Computed properties of Y3SbBi2 (P-3m1)

Y3SbBi2 was derived from Y3PBi2 (P-3m1) by replacing P by Sb.

The geometry is from r2SCAN (our DFT code, 500 eV cutoff) under symmetry constraints. Values from the hybrid HSE06 (our DFT code), PBEsol (our DFT code) and the machine-learned potential MACE-MPA-0 follow a separate relaxation.

Computing times, on virtual CPUs of a shared Intel Xeon server
Method | k-points | One run
r2SCAN (our DFT code) | 11×11×4 | 3.3 min on 1 CPU
PBEsol (our DFT code) | 11×11×4 | 85 s on 1 CPU
MS-PBEl (VASP) | 11×11×4 | not given
r2SCAN+SOC (our DFT code) | 11×11×4 | 2.7 min on 4 CPUs
HSE06 (our DFT code) | 9×9×3 | 2.4 min on 6 CPUs
MACE-MPA-0 | n/a | under 1 s on 1 CPU
One run is the wall time to compute the 6-atom cell from scratch, at fixed geometry with those k-points, plus any analysis of its bands, orbitals and charges, which differs between methods.

HSE06 tends to make a metal's bands too wide and its moments too large, so a GGA is often nearer to measurement. The density of states is a broadened average over interpolated bands, and can be 20% or more from the value at the Fermi level itself.

Formation energy (eV/atom): r2SCAN gives −1.235, HSE06 gives −1.237, PBEsol gives −1.045, MACE-MPA-0 gives −0.995
Volume per atom (Å³): r2SCAN gives 31.02, HSE06 gives 30.77, PBEsol gives 29.75, MACE-MPA-0 gives 31.32
Bulk modulus (GPa): HSE06 gives 60, PBEsol gives 62, MACE-MPA-0 gives 53
Density of states at E_F (states/eV per atom): r2SCAN gives 0.12, HSE06 gives 0.10, PBEsol gives 0.16
Shear modulus (GPa): HSE06 gives 37, PBEsol gives 34, MACE-MPA-0 gives 31
Debye temperature from elasticity (K): HSE06 gives 237, PBEsol gives 228, MACE-MPA-0 gives 220
Highest phonon at Γ (cm⁻¹): r2SCAN gives 177, HSE06 gives 179, PBEsol gives 174, MACE-MPA-0 gives 157

It has no band gap in r2SCAN, and the states at the Fermi level are mainly Y d and Bi p. It has none in HSE06 either.

At 0 K, r2SCAN finds no imaginary vibration at the zone centre.

The crystal is trigonal (P-3m1). Its primitive cell in POSCAR format:
Y3SbBi2
1.0
4.4409 0 0
-2.2204 3.8459 0
0 0 10.8968
Sb Y Bi
1 3 2
Direct
0 0 0.5
0 0 0
0.3333 0.6667 0.3378
0.6667 0.3333 0.6622
0.3333 0.6667 0.8316
0.6667 0.3333 0.1684